Relaxed structures: Sn3GeO8

In Sn3GeO8, every Sn atom was replaced by Si, Zr, Hf or W. Each began in the structure of Sn3GeO8, and the atoms and the lattice relaxed within its symmetry.

Zr3GeO8 (Pmmm), relaxed in r2SCAN (VASP):
{"group": "Pmmm", "cell": {"a": 3.174, "b": 6.715, "c": 6.807}, "sites": [["Ge", "1g", 0, 0.5, 0.5], ["O", "2m", 0, 0.3056, 0], ["O", "2n", 0, 0.2103, 0.5], ["O", "2s", 0.5, 0, 0.1963], ["O", "2t", 0.5, 0.5, 0.3182], ["Zr", "1a", 0, 0, 0], ["Zr", "1d", 0.5, 0, 0.5], ["Zr", "1f", 0.5, 0.5, 0]]}

Zr3GeO8 (Pmmm), relaxed in PBEsol (VASP):
{"group": "Pmmm", "cell": {"a": 3.163, "b": 6.708, "c": 6.792}, "sites": [["Ge", "1g", 0, 0.5, 0.5], ["O", "2m", 0, 0.3057, 0], ["O", "2n", 0, 0.209, 0.5], ["O", "2s", 0.5, 0, 0.1962], ["O", "2t", 0.5, 0.5, 0.3172], ["Zr", "1a", 0, 0, 0], ["Zr", "1d", 0.5, 0, 0.5], ["Zr", "1f", 0.5, 0.5, 0]]}

Hf3GeO8 (Pmmm), relaxed in r2SCAN (VASP):
{"group": "Pmmm", "cell": {"a": 3.134, "b": 6.66, "c": 6.737}, "sites": [["Ge", "1g", 0, 0.5, 0.5], ["Hf", "1a", 0, 0, 0], ["Hf", "1d", 0.5, 0, 0.5], ["Hf", "1f", 0.5, 0.5, 0], ["O", "2m", 0, 0.3052, 0], ["O", "2n", 0, 0.2083, 0.5], ["O", "2s", 0.5, 0, 0.1965], ["O", "2t", 0.5, 0.5, 0.3164]]}

W3GeO8 (Pmmm), relaxed in PBEsol (VASP):
{"group": "Pmmm", "cell": {"a": 2.755, "b": 6.783, "c": 6.904}, "sites": [["Ge", "1g", 0, 0.5, 0.5], ["O", "2o", 0.5, 0.2179, 0], ["O", "2p", 0.5, 0.3034, 0.5], ["O", "2q", 0, 0, 0.2827], ["O", "2r", 0, 0.5, 0.218], ["W", "1a", 0, 0, 0], ["W", "1d", 0.5, 0, 0.5], ["W", "1f", 0.5, 0.5, 0]]}

W3GeO8 (Pmmm), held on the lattice of Sn3GeO8, relaxed in r2SCAN (VASP):
{"group": "Pmmm", "cell": {"a": 3.133, "b": 6.596, "c": 6.663}, "sites": [["Ge", "1g", 0, 0.5, 0.5], ["O", "2m", 0, 0.2948, 0], ["O", "2n", 0, 0.2028, 0.5], ["O", "2s", 0.5, 0, 0.2059], ["O", "2t", 0.5, 0.5, 0.2996], ["W", "1a", 0, 0, 0], ["W", "1d", 0.5, 0, 0.5], ["W", "1f", 0.5, 0.5, 0]]}

W3GeO8 (Pmmm), held on the lattice of Sn3GeO8, relaxed in PBEsol (VASP):
{"group": "Pmmm", "cell": {"a": 3.142, "b": 6.607, "c": 6.672}, "sites": [["Ge", "1g", 0, 0.5, 0.5], ["O", "2m", 0, 0.2951, 0], ["O", "2n", 0, 0.1936, 0.5], ["O", "2s", 0.5, 0, 0.2039], ["O", "2t", 0.5, 0.5, 0.2907], ["W", "1a", 0, 0, 0], ["W", "1d", 0.5, 0, 0.5], ["W", "1f", 0.5, 0.5, 0]]}
